Relaxed structures: Li2ZrTeO6

Biaxial strain was applied to Li2ZrTeO6 in the (0001) plane. Positive strain is tensile. The atoms and the rest of the lattice relaxed, so that the only stress is the imposed one.

Li2ZrTeO6 (R3), relaxed in LDA+SOC (our DFT code):
{"group": "R3", "cell": {"a": 5.107, "c": 13.778}, "sites": [["Li", "3a", 0, 0, 0.2129], ["Li", "3a", 0, 0, 0.7229], ["O", "9b", 0.016, 0.7101, 0.5899], ["O", "9b", 0.0366, 0.3362, 0.0963], ["Te", "3a", 0, 0, 0.5038], ["Zr", "3a", 0, 0, 0.9996]]}

Li2ZrTeO6 (R3), relaxed in r2SCAN+D3(BJ)-ATM+SOC (our DFT code):
{"group": "R3", "cell": {"a": 5.15, "c": 13.869}, "sites": [["Li", "3a", 0, 0, 0.2759], ["Li", "3a", 0, 0, 0.787], ["O", "9b", 0.0053, 0.3734, 0.2368], ["O", "9b", 0.0465, 0.6852, 0.0773], ["Te", "3a", 0, 0, 0.4961], ["Zr", "3a", 0, 0, 0.0006]]}

Li2ZrTeO6 (R3), -1.6% biaxial strain in the (0001) plane, relaxed in PBE (VASP):
{"group": "R3", "cell": {"a": 5.14, "c": 14.185}, "sites": [["Li", "3a", 0, 0, 0.2098], ["Li", "3a", 0, 0, 0.7258], ["O", "9b", 0.0173, 0.7095, 0.5894], ["O", "9b", 0.0369, 0.3358, 0.0969], ["Te", "3a", 0, 0, 0.5042], ["Zr", "3a", 0, 0, 0.9993]]}

Li2ZrTeO6 (R3), -1.6% biaxial strain in the (0001) plane, relaxed in LDA+SOC (our DFT code):
{"group": "R3", "cell": {"a": 5.025, "c": 13.941}, "sites": [["Li", "3a", 0, 0, 0.2786], ["Li", "3a", 0, 0, 0.7914], ["O", "9b", 0.0011, 0.365, 0.2358], ["O", "9b", 0.0383, 0.6773, 0.0763], ["Te", "3a", 0, 0, 0.4955], ["Zr", "3a", 0, 0, 0.0002]]}

Li2ZrTeO6 (R3), -1.6% biaxial strain in the (0001) plane, relaxed in r2SCAN+D3(BJ)-ATM+SOC (our DFT code):
{"group": "R3", "cell": {"a": 5.068, "c": 14.029}, "sites": [["Li", "3a", 0, 0, 0.2088], ["Li", "3a", 0, 0, 0.7228], ["O", "9b", 0.0131, 0.7079, 0.5897], ["O", "9b", 0.0351, 0.337, 0.0977], ["Te", "3a", 0, 0, 0.5045], ["Zr", "3a", 0, 0, 0.9996]]}

Li2ZrTeO6 (R3), -0.8% biaxial strain in the (0001) plane, relaxed in PBE (VASP):
{"group": "R3", "cell": {"a": 5.182, "c": 14.104}, "sites": [["Li", "3a", 0, 0, 0.2119], ["Li", "3a", 0, 0, 0.7263], ["O", "9b", 0.0199, 0.7121, 0.5892], ["O", "9b", 0.0393, 0.3366, 0.0964], ["Te", "3a", 0, 0, 0.5038], ["Zr", "3a", 0, 0, 0.9993]]}

Li2ZrTeO6 (R3), -0.8% biaxial strain in the (0001) plane, relaxed in LDA+SOC (our DFT code):
{"group": "R3", "cell": {"a": 5.066, "c": 13.859}, "sites": [["Li", "3a", 0, 0, 0.2777], ["Li", "3a", 0, 0, 0.7893], ["O", "9b", 0.002, 0.3674, 0.2364], ["O", "9b", 0.0408, 0.6799, 0.0765], ["Te", "3a", 0, 0, 0.4959], ["Zr", "3a", 0, 0, 0.0003]]}

Li2ZrTeO6 (R3), -0.8% biaxial strain in the (0001) plane, relaxed in r2SCAN+D3(BJ)-ATM+SOC (our DFT code):
{"group": "R3", "cell": {"a": 5.109, "c": 13.949}, "sites": [["Li", "3a", 0, 0, 0.2108], ["Li", "3a", 0, 0, 0.7235], ["O", "9b", 0.0159, 0.7105, 0.5895], ["O", "9b", 0.0376, 0.3378, 0.0972], ["Te", "3a", 0, 0, 0.5042], ["Zr", "3a", 0, 0, 0.9995]]}

Li2ZrTeO6 (R3), +0.8% biaxial strain in the (0001) plane, relaxed in PBE (VASP):
{"group": "R3", "cell": {"a": 5.266, "c": 13.941}, "sites": [["Li", "3a", 0, 0, 0.2164], ["Li", "3a", 0, 0, 0.7268], ["O", "9b", 0.0252, 0.7173, 0.5889], ["O", "9b", 0.0442, 0.3383, 0.0952], ["Te", "3a", 0, 0, 0.5032], ["Zr", "3a", 0, 0, 0.9992]]}

Li2ZrTeO6 (R3), +0.8% biaxial strain in the (0001) plane, relaxed in LDA+SOC (our DFT code):
{"group": "R3", "cell": {"a": 5.148, "c": 13.696}, "sites": [["Li", "3a", 0, 0, 0.2765], ["Li", "3a", 0, 0, 0.7847], ["O", "9b", 0.0039, 0.3725, 0.2376], ["O", "9b", 0.046, 0.6853, 0.0769], ["Te", "3a", 0, 0, 0.4966], ["Zr", "3a", 0, 0, 0.0005]]}

Li2ZrTeO6 (R3), +0.8% biaxial strain in the (0001) plane, relaxed in r2SCAN+D3(BJ)-ATM+SOC (our DFT code):
{"group": "R3", "cell": {"a": 5.191, "c": 13.79}, "sites": [["Li", "3a", 0, 0, 0.2153], ["Li", "3a", 0, 0, 0.7244], ["O", "9b", 0.0213, 0.7159, 0.5891], ["O", "9b", 0.0427, 0.3395, 0.096], ["Te", "3a", 0, 0, 0.5035], ["Zr", "3a", 0, 0, 0.9993]]}

Li2ZrTeO6 (R3), +1.6% biaxial strain in the (0001) plane, relaxed in PBE (VASP):
{"group": "R3", "cell": {"a": 5.307, "c": 13.86}, "sites": [["Li", "3a", 0, 0, 0.219], ["Li", "3a", 0, 0, 0.7266], ["O", "9b", 0.0255, 0.6388, 0.2555], ["O", "9b", 0.0468, 0.3393, 0.0946], ["Te", "3a", 0, 0, 0.5029], ["Zr", "3a", 0, 0, 0.9993]]}

Li2ZrTeO6 (R3), +1.6% biaxial strain in the (0001) plane, relaxed in LDA+SOC (our DFT code):
{"group": "R3", "cell": {"a": 5.189, "c": 13.614}, "sites": [["Li", "3a", 0, 0, 0.2179], ["Li", "3a", 0, 0, 0.7238], ["O", "9b", 0.0214, 0.7154, 0.5896], ["O", "9b", 0.0418, 0.3382, 0.095], ["Te", "3a", 0, 0, 0.5031], ["Zr", "3a", 0, 0, 0.9995]]}

Li2ZrTeO6 (R3), +1.6% biaxial strain in the (0001) plane, relaxed in r2SCAN+D3(BJ)-ATM+SOC (our DFT code):
{"group": "R3", "cell": {"a": 5.232, "c": 13.71}, "sites": [["Li", "3a", 0, 0, 0.2179], ["Li", "3a", 0, 0, 0.7246], ["O", "9b", 0.0241, 0.7186, 0.589], ["O", "9b", 0.0453, 0.3405, 0.0953], ["Te", "3a", 0, 0, 0.5032], ["Zr", "3a", 0, 0, 0.9993]]}

Li2ZrTeO6 (R3), +1.6% biaxial strain in the (0001) plane, other dimensions held, relaxed in PBE (VASP):
{"group": "R3", "cell": {"a": 5.307, "c": 14.025}, "sites": [["Li", "3a", 0, 0, 0.2167], ["Li", "3a", 0, 0, 0.7288], ["O", "9b", 0.0242, 0.6368, 0.255], ["O", "9b", 0.048, 0.3387, 0.095], ["Te", "3a", 0, 0, 0.5032], ["Zr", "3a", 0, 0, 0.9992]]}

Li2ZrTeO6 (R3), +1.6% biaxial strain in the (0001) plane, other dimensions held, relaxed in LDA+SOC (our DFT code):
{"group": "R3", "cell": {"a": 5.189, "c": 13.785}, "sites": [["Li", "3a", 0, 0, 0.2161], ["Li", "3a", 0, 0, 0.7255], ["O", "9b", 0.0237, 0.7163, 0.5891], ["O", "9b", 0.0433, 0.3379, 0.0954], ["Te", "3a", 0, 0, 0.5034], ["Zr", "3a", 0, 0, 0.9997]]}

Li2ZrTeO6 (R3), +1.6% biaxial strain in the (0001) plane, other dimensions held, relaxed in r2SCAN+D3(BJ)-ATM+SOC (our DFT code):
{"group": "R3", "cell": {"a": 5.232, "c": 13.871}, "sites": [["Li", "3a", 0, 0, 0.2161], ["Li", "3a", 0, 0, 0.7262], ["O", "9b", 0.0261, 0.7194, 0.5886], ["O", "9b", 0.0467, 0.3401, 0.0957], ["Te", "3a", 0, 0, 0.5035], ["Zr", "3a", 0, 0, 0.9994]]}
